Relaxed structures: Nb5Bi

In Nb5Bi, one Bi atom in 4 was replaced by Sn or Sb. All runs used one cell of 24 atoms, in which the atoms and the lattice relaxed.

Nb5Bi (C2/m), relaxed in r2SCAN:
{"group": "C2/m", "cell": {"a": 4.643, "b": 13.869, "c": 3.544, "beta": 90.05}, "sites": [["Bi", "2d", 0, 0.5, 0.5], ["Nb", "2a", 0, 0, 0], ["Nb", "4g", 0, 0.3243, 0], ["Nb", "4h", 0, 0.163, 0.5]]}

Nb5Bi (C2/m), relaxed in PBEsol:
{"group": "C2/m", "cell": {"a": 4.612, "b": 13.802, "c": 3.491, "beta": 90.03}, "sites": [["Bi", "2d", 0, 0.5, 0.5], ["Nb", "2a", 0, 0, 0], ["Nb", "4g", 0, 0.3236, 0], ["Nb", "4h", 0, 0.1637, 0.5]]}

Sn substituting for Bi in Nb5Bi (C2/m), 1 in 4, relaxed in r2SCAN:
{"group": "C2/m", "cell": {"a": 8.454, "b": 13.858, "c": 8.444, "beta": 113.51}, "sites": [["Bi", "2d", 0, 0.5, 0.5], ["Bi", "4i", 0.2499, 0, 0.7504], ["Nb", "4g", 0, 0.337, 0], ["Nb", "4h", 0, 0.1628, 0.5], ["Nb", "4i", 0.1245, 0, 0.3729], ["Nb", "4i", 0.1275, 0.5, 0.8752], ["Nb", "8j", 0.124, 0.1747, 0.8761], ["Nb", "8j", 0.1251, 0.3238, 0.3747], ["Nb", "8j", 0.249, 0.1621, 0.2488], ["Sn", "2a", 0, 0, 0]]}

Sn substituting for Bi in Nb5Bi (C2/m), 1 in 4, relaxed in PBEsol:
{"group": "C2/m", "cell": {"a": 8.348, "b": 13.78, "c": 8.34, "beta": 113.03}, "sites": [["Bi", "2d", 0, 0.5, 0.5], ["Bi", "4i", 0.2499, 0, 0.7504], ["Nb", "4g", 0, 0.3363, 0], ["Nb", "4h", 0, 0.1634, 0.5], ["Nb", "4i", 0.1244, 0, 0.3729], ["Nb", "4i", 0.1275, 0.5, 0.8752], ["Nb", "8j", 0.124, 0.1753, 0.876], ["Nb", "8j", 0.1251, 0.3231, 0.3746], ["Nb", "8j", 0.249, 0.1628, 0.2488], ["Sn", "2a", 0, 0, 0]]}

Sb substituting for Bi in Nb5Bi (C2/m), 1 in 4, relaxed in r2SCAN:
{"group": "C2/m", "cell": {"a": 8.46, "b": 13.839, "c": 8.454, "beta": 113.67}, "sites": [["Bi", "2d", 0, 0.5, 0.5], ["Bi", "4i", 0.2489, 0.5, 0.2508], ["Nb", "4g", 0, 0.3372, 0], ["Nb", "4h", 0, 0.1627, 0.5], ["Nb", "4i", 0.1239, 0, 0.3713], ["Nb", "4i", 0.1291, 0.5, 0.8757], ["Nb", "8j", 0.1238, 0.1739, 0.8766], ["Nb", "8j", 0.125, 0.324, 0.3746], ["Nb", "8j", 0.2492, 0.1628, 0.2491], ["Sb", "2a", 0, 0, 0]]}

Sb substituting for Bi in Nb5Bi (C2/m), 1 in 4, relaxed in PBEsol:
{"group": "C2/m", "cell": {"a": 8.352, "b": 13.772, "c": 8.349, "beta": 113.25}, "sites": [["Bi", "2d", 0, 0.5, 0.5], ["Bi", "4i", 0.2486, 0.5, 0.2509], ["Nb", "4g", 0, 0.3365, 0], ["Nb", "4h", 0, 0.1633, 0.5], ["Nb", "4i", 0.1237, 0, 0.3709], ["Nb", "4i", 0.1294, 0.5, 0.8759], ["Nb", "8j", 0.1239, 0.1743, 0.8766], ["Nb", "8j", 0.1249, 0.3234, 0.3746], ["Nb", "8j", 0.2492, 0.1634, 0.2491], ["Sb", "2a", 0, 0, 0]]}
